Relaxed structures: Li2ThBi2

Hydrostatic pressure was applied to Li2ThBi2. The atoms and the lattice relaxed at each pressure.

Li2ThBi2 (P-3m1), relaxed in LDA+SOC (our DFT code):
{"group": "P-3m1", "cell": {"a": 4.553, "c": 7.406}, "sites": [["Bi", "2d", "1/3", "2/3", 0.7551], ["Li", "2d", "1/3", "2/3", 0.3708], ["Th", "1a", 0, 0, 0]]}

Li2ThBi2 (P-3m1), relaxed in r2SCAN+rVV10 (VASP):
{"group": "P-3m1", "cell": {"a": 4.649, "c": 7.597}, "sites": [["Bi", "2d", "1/3", "2/3", 0.7583], ["Li", "2d", "1/3", "2/3", 0.3746], ["Th", "1a", 0, 0, 0]]}

Li2ThBi2 (P-3m1), relaxed in TM (VASP):
{"group": "P-3m1", "cell": {"a": 4.601, "c": 7.496}, "sites": [["Bi", "2d", "1/3", "2/3", 0.7555], ["Li", "2d", "1/3", "2/3", 0.3697], ["Th", "1a", 0, 0, 0]]}

Li2ThBi2 (P-3m1), relaxed in HSE12+SOC (our DFT code):
{"group": "P-3m1", "cell": {"a": 4.616, "c": 7.59}, "sites": [["Bi", "2d", "1/3", "2/3", 0.7566], ["Li", "2d", "1/3", "2/3", 0.3728], ["Th", "1a", 0, 0, 0]]}

Li2ThBi2 (P-3m1), at 1 GPa, relaxed in HSE06 (our DFT code):
{"group": "P-3m1", "cell": {"a": 4.597, "c": 7.516}, "sites": [["Bi", "2d", "1/3", "2/3", 0.7557], ["Li", "2d", "1/3", "2/3", 0.373], ["Th", "1a", 0, 0, 0]]}

Li2ThBi2 (P-3m1), at 1 GPa, relaxed in PBEsol (VASP):
{"group": "P-3m1", "cell": {"a": 4.576, "c": 7.425}, "sites": [["Bi", "2d", "1/3", "2/3", 0.7566], ["Li", "2d", "1/3", "2/3", 0.3712], ["Th", "1a", 0, 0, 0]]}

Li2ThBi2 (P-3m1), at 1 GPa, relaxed in r2SCAN (our DFT code):
{"group": "P-3m1", "cell": {"a": 4.626, "c": 7.544}, "sites": [["Bi", "2d", "1/3", "2/3", 0.7571], ["Li", "2d", "1/3", "2/3", 0.3746], ["Th", "1a", 0, 0, 0]]}

Li2ThBi2 (P-3m1), at 1 GPa, relaxed in LDA+SOC (our DFT code):
{"group": "P-3m1", "cell": {"a": 4.521, "c": 7.343}, "sites": [["Bi", "2d", "1/3", "2/3", 0.7528], ["Li", "2d", "1/3", "2/3", 0.3705], ["Th", "1a", 0, 0, 0]]}

Li2ThBi2 (P-3m1), at 1 GPa, relaxed in r2SCAN+rVV10 (VASP):
{"group": "P-3m1", "cell": {"a": 4.615, "c": 7.529}, "sites": [["Bi", "2d", "1/3", "2/3", 0.7561], ["Li", "2d", "1/3", "2/3", 0.3745], ["Th", "1a", 0, 0, 0]]}

Li2ThBi2 (P-3m1), at 1 GPa, relaxed in TM (VASP):
{"group": "P-3m1", "cell": {"a": 4.565, "c": 7.424}, "sites": [["Bi", "2d", "1/3", "2/3", 0.7525], ["Li", "2d", "1/3", "2/3", 0.3688], ["Th", "1a", 0, 0, 0]]}

Li2ThBi2 (P-3m1), at 1 GPa, relaxed in HSE12+SOC (our DFT code):
{"group": "P-3m1", "cell": {"a": 4.582, "c": 7.521}, "sites": [["Bi", "2d", "1/3", "2/3", 0.7543], ["Li", "2d", "1/3", "2/3", 0.3729], ["Th", "1a", 0, 0, 0]]}

Li2ThBi2 (P-3m1), at 2 GPa, relaxed in HSE06 (our DFT code):
{"group": "P-3m1", "cell": {"a": 4.567, "c": 7.454}, "sites": [["Bi", "2d", "1/3", "2/3", 0.7536], ["Li", "2d", "1/3", "2/3", 0.3728], ["Th", "1a", 0, 0, 0]]}

Li2ThBi2 (P-3m1), at 2 GPa, relaxed in PBEsol (VASP):
{"group": "P-3m1", "cell": {"a": 4.544, "c": 7.366}, "sites": [["Bi", "2d", "1/3", "2/3", 0.7544], ["Li", "2d", "1/3", "2/3", 0.371], ["Th", "1a", 0, 0, 0]]}

Li2ThBi2 (P-3m1), at 2 GPa, relaxed in r2SCAN (our DFT code):
{"group": "P-3m1", "cell": {"a": 4.594, "c": 7.482}, "sites": [["Bi", "2d", "1/3", "2/3", 0.755], ["Li", "2d", "1/3", "2/3", 0.3743], ["Th", "1a", 0, 0, 0]]}

Li2ThBi2 (P-3m1), at 2 GPa, relaxed in LDA+SOC (our DFT code):
{"group": "P-3m1", "cell": {"a": 4.491, "c": 7.288}, "sites": [["Bi", "2d", "1/3", "2/3", 0.7506], ["Li", "2d", "1/3", "2/3", 0.3702], ["Th", "1a", 0, 0, 0]]}

Li2ThBi2 (P-3m1), at 2 GPa, relaxed in r2SCAN+rVV10 (VASP):
{"group": "P-3m1", "cell": {"a": 4.583, "c": 7.468}, "sites": [["Bi", "2d", "1/3", "2/3", 0.754], ["Li", "2d", "1/3", "2/3", 0.3741], ["Th", "1a", 0, 0, 0]]}

Li2ThBi2 (P-3m1), at 2 GPa, relaxed in TM (VASP):
{"group": "P-3m1", "cell": {"a": 4.534, "c": 7.371}, "sites": [["Bi", "2d", "1/3", "2/3", 0.7507], ["Li", "2d", "1/3", "2/3", 0.3692], ["Th", "1a", 0, 0, 0]]}

Li2ThBi2 (P-3m1), at 2 GPa, relaxed in HSE12+SOC (our DFT code):
{"group": "P-3m1", "cell": {"a": 4.552, "c": 7.46}, "sites": [["Bi", "2d", "1/3", "2/3", 0.7523], ["Li", "2d", "1/3", "2/3", 0.3727], ["Th", "1a", 0, 0, 0]]}

Li2ThBi2 (P-3m1), at 3 GPa, relaxed in HSE06 (our DFT code):
{"group": "P-3m1", "cell": {"a": 4.538, "c": 7.398}, "sites": [["Bi", "2d", "1/3", "2/3", 0.7517], ["Li", "2d", "1/3", "2/3", 0.3724], ["Th", "1a", 0, 0, 0]]}

Li2ThBi2 (P-3m1), at 3 GPa, relaxed in PBEsol (VASP):
{"group": "P-3m1", "cell": {"a": 4.517, "c": 7.308}, "sites": [["Bi", "2d", "1/3", "2/3", 0.7524], ["Li", "2d", "1/3", "2/3", 0.3705], ["Th", "1a", 0, 0, 0]]}

Li2ThBi2 (P-3m1), at 3 GPa, relaxed in r2SCAN (our DFT code):
{"group": "P-3m1", "cell": {"a": 4.565, "c": 7.426}, "sites": [["Bi", "2d", "1/3", "2/3", 0.7532], ["Li", "2d", "1/3", "2/3", 0.374], ["Th", "1a", 0, 0, 0]]}

Li2ThBi2 (P-3m1), at 3 GPa, relaxed in LDA+SOC (our DFT code):
{"group": "P-3m1", "cell": {"a": 4.462, "c": 7.241}, "sites": [["Bi", "2d", "1/3", "2/3", 0.7484], ["Li", "2d", "1/3", "2/3", 0.3697], ["Th", "1a", 0, 0, 0]]}

Li2ThBi2 (P-3m1), at 3 GPa, relaxed in r2SCAN+rVV10 (VASP):
{"group": "P-3m1", "cell": {"a": 4.555, "c": 7.413}, "sites": [["Bi", "2d", "1/3", "2/3", 0.7521], ["Li", "2d", "1/3", "2/3", 0.3737], ["Th", "1a", 0, 0, 0]]}

Li2ThBi2 (P-3m1), at 3 GPa, relaxed in TM (VASP):
{"group": "P-3m1", "cell": {"a": 4.507, "c": 7.321}, "sites": [["Bi", "2d", "1/3", "2/3", 0.7489], ["Li", "2d", "1/3", "2/3", 0.3691], ["Th", "1a", 0, 0, 0]]}

Li2ThBi2 (P-3m1), at 3 GPa, relaxed in HSE12+SOC (our DFT code):
{"group": "P-3m1", "cell": {"a": 4.523, "c": 7.407}, "sites": [["Bi", "2d", "1/3", "2/3", 0.7503], ["Li", "2d", "1/3", "2/3", 0.3724], ["Th", "1a", 0, 0, 0]]}
